Relaxed structures: RhPdNi2Ge2

One point defect at a time was put into RhPdNi2Ge2: Pd-on-Ge antisite (next to 4 Ni, 4 Pd and 1 Rh); Ge vacancy (next to 4 Ni, 1 Pd and 4 Rh); Rh vacancy. The perfect cell has 24 atoms. Its lattice was held, and the atoms relaxed.

RhPdNi2Ge2 (P4mm), relaxed in PBEsol:
{"group": "P4mm", "cell": {"a": 3.537, "c": 6.231}, "sites": [["Ge", "1a", 0, 0, 0.7491], ["Ge", "1b", 0.5, 0.5, 0.251], ["Ni", "2c", 0, 0.5, 0.0002], ["Pd", "1b", 0.5, 0.5, 0.6415], ["Rh", "1a", 0, 0, 0.3589]]}

RhPdNi2Ge2 (P4mm), relaxed in r2SCAN+rVV10:
{"group": "P4mm", "cell": {"a": 3.545, "c": 6.221}, "sites": [["Ge", "1a", 0, 0, 0.7498], ["Ge", "1b", 0.5, 0.5, 0.2503], ["Ni", "2c", 0, 0.5, 0.0002], ["Pd", "1b", 0.5, 0.5, 0.6418], ["Rh", "1a", 0, 0, 0.3588]]}

A neutral Pd-on-Ge antisite (next to 4 Ni, 4 Pd and 1 Rh) in RhPdNi2Ge2 (P4mm), 24-atom cell, relaxed in r2SCAN:
{"group": "I4mm", "cell": {"a": 7.117, "c": 12.473}, "sites": [["Ge", "2a", 0, 0, 0.6203], ["Ge", "4b", 0, 0.5, 0.1254], ["Ge", "8c", 0.2486, 0.2486, 0.8723], ["Ni", "8d", 0, 0.2477, 0.9969], ["Ni", "8d", 0, 0.2551, 0.4986], ["Pd", "2a", 0, 0, 0.1402], ["Pd", "8c", 0.2384, 0.2384, 0.6773], ["Rh", "2a", 0, 0, 0.3425], ["Rh", "2a", 0, 0, 0.8215], ["Rh", "4b", 0, 0.5, 0.3211]]}

A neutral Pd-on-Ge antisite (next to 4 Ni, 4 Pd and 1 Rh) in RhPdNi2Ge2 (P4mm), 24-atom cell, relaxed in PBEsol:
{"group": "I4mm", "cell": {"a": 7.074, "c": 12.462}, "sites": [["Ge", "2a", 0, 0, 0.6208], ["Ge", "4b", 0, 0.5, 0.126], ["Ge", "8c", 0.2487, 0.2487, 0.8719], ["Ni", "8d", 0, 0.2476, 0.9971], ["Ni", "8d", 0, 0.2549, 0.4986], ["Pd", "2a", 0, 0, 0.1399], ["Pd", "8c", 0.2387, 0.2387, 0.6775], ["Rh", "2a", 0, 0, 0.3411], ["Rh", "2a", 0, 0, 0.8211], ["Rh", "4b", 0, 0.5, 0.3213]]}

A neutral Pd-on-Ge antisite (next to 4 Ni, 4 Pd and 1 Rh) in RhPdNi2Ge2 (P4mm), 24-atom cell, relaxed in r2SCAN+rVV10:
{"group": "I4mm", "cell": {"a": 7.09, "c": 12.442}, "sites": [["Ge", "2a", 0, 0, 0.6204], ["Ge", "4b", 0, 0.5, 0.1255], ["Ge", "8c", 0.2487, 0.2487, 0.8722], ["Ni", "8d", 0, 0.2477, 0.997], ["Ni", "8d", 0, 0.2551, 0.4986], ["Pd", "2a", 0, 0, 0.1401], ["Pd", "8c", 0.2386, 0.2386, 0.6773], ["Rh", "2a", 0, 0, 0.3421], ["Rh", "2a", 0, 0, 0.8214], ["Rh", "4b", 0, 0.5, 0.3212]]}

A neutral Ge vacancy (next to 4 Ni, 1 Pd and 4 Rh) in RhPdNi2Ge2 (P4mm), 24-atom cell, relaxed in r2SCAN:
{"group": "I4mm", "cell": {"a": 7.117, "c": 12.473}, "sites": [["Ge", "2a", 0, 0, 0.1233], ["Ge", "4b", 0, 0.5, 0.1259], ["Ge", "8c", 0.2491, 0.2491, 0.876], ["Ni", "8d", 0, 0.2405, 0.7444], ["Ni", "8d", 0, 0.251, 0.2518], ["Pd", "2a", 0, 0, 0.4345], ["Pd", "2a", 0, 0, 0.9237], ["Pd", "4b", 0, 0.5, 0.4298], ["Rh", "8c", 0.2423, 0.2423, 0.0729]]}

A neutral Ge vacancy (next to 4 Ni, 1 Pd and 4 Rh) in RhPdNi2Ge2 (P4mm), 24-atom cell, relaxed in PBEsol:
{"group": "I4mm", "cell": {"a": 7.074, "c": 12.462}, "sites": [["Ge", "2a", 0, 0, 0.1223], ["Ge", "4b", 0, 0.5, 0.1253], ["Ge", "8c", 0.2499, 0.2499, 0.8765], ["Ni", "8d", 0, 0.2404, 0.7447], ["Ni", "8d", 0, 0.2506, 0.251], ["Pd", "2a", 0, 0, 0.4355], ["Pd", "2a", 0, 0, 0.9249], ["Pd", "4b", 0, 0.5, 0.4295], ["Rh", "8c", 0.2466, 0.2466, 0.073]]}

A neutral Ge vacancy (next to 4 Ni, 1 Pd and 4 Rh) in RhPdNi2Ge2 (P4mm), 24-atom cell, relaxed in r2SCAN+rVV10:
{"group": "I4mm", "cell": {"a": 7.09, "c": 12.442}, "sites": [["Ge", "2a", 0, 0, 0.1229], ["Ge", "4b", 0, 0.5, 0.1257], ["Ge", "8c", 0.2495, 0.2495, 0.8761], ["Ni", "8d", 0, 0.2403, 0.7444], ["Ni", "8d", 0, 0.2508, 0.2515], ["Pd", "2a", 0, 0, 0.4359], ["Pd", "2a", 0, 0, 0.9241], ["Pd", "4b", 0, 0.5, 0.4296], ["Rh", "8c", 0.2443, 0.2443, 0.0731]]}

A neutral Rh vacancy in RhPdNi2Ge2 (P4mm), 24-atom cell, relaxed in r2SCAN:
{"group": "I4mm", "cell": {"a": 7.117, "c": 12.473}, "sites": [["Ge", "2a", 0, 0, 0.1261], ["Ge", "2a", 0, 0, 0.6221], ["Ge", "4b", 0, 0.5, 0.1265], ["Ge", "8c", 0.2486, 0.2486, 0.8752], ["Ni", "8d", 0, 0.2499, 0.0011], ["Ni", "8d", 0, 0.2501, 0.4982], ["Pd", "8c", 0.2478, 0.2478, 0.1793], ["Rh", "2a", 0, 0, 0.819], ["Rh", "4b", 0, 0.5, 0.3213]]}

A neutral Rh vacancy in RhPdNi2Ge2 (P4mm), 24-atom cell, relaxed in PBEsol:
{"group": "I4mm", "cell": {"a": 7.074, "c": 12.462}, "sites": [["Ge", "2a", 0, 0, 0.128], ["Ge", "2a", 0, 0, 0.6229], ["Ge", "4b", 0, 0.5, 0.1266], ["Ge", "8c", 0.2493, 0.2493, 0.8745], ["Ni", "8d", 0, 0.2494, 0.0009], ["Ni", "8d", 0, 0.2502, 0.4984], ["Pd", "8c", 0.2485, 0.2485, 0.1791], ["Rh", "2a", 0, 0, 0.8193], ["Rh", "4b", 0, 0.5, 0.321]]}

A neutral Rh vacancy in RhPdNi2Ge2 (P4mm), 24-atom cell, relaxed in r2SCAN+rVV10:
{"group": "I4mm", "cell": {"a": 7.09, "c": 12.442}, "sites": [["Ge", "2a", 0, 0, 0.1268], ["Ge", "2a", 0, 0, 0.6225], ["Ge", "4b", 0, 0.5, 0.1265], ["Ge", "8c", 0.2491, 0.2491, 0.875], ["Ni", "8d", 0, 0.2497, 0.001], ["Ni", "8d", 0, 0.25, 0.4982], ["Pd", "8c", 0.2479, 0.2479, 0.1792], ["Rh", "2a", 0, 0, 0.8192], ["Rh", "4b", 0, 0.5, 0.3212]]}
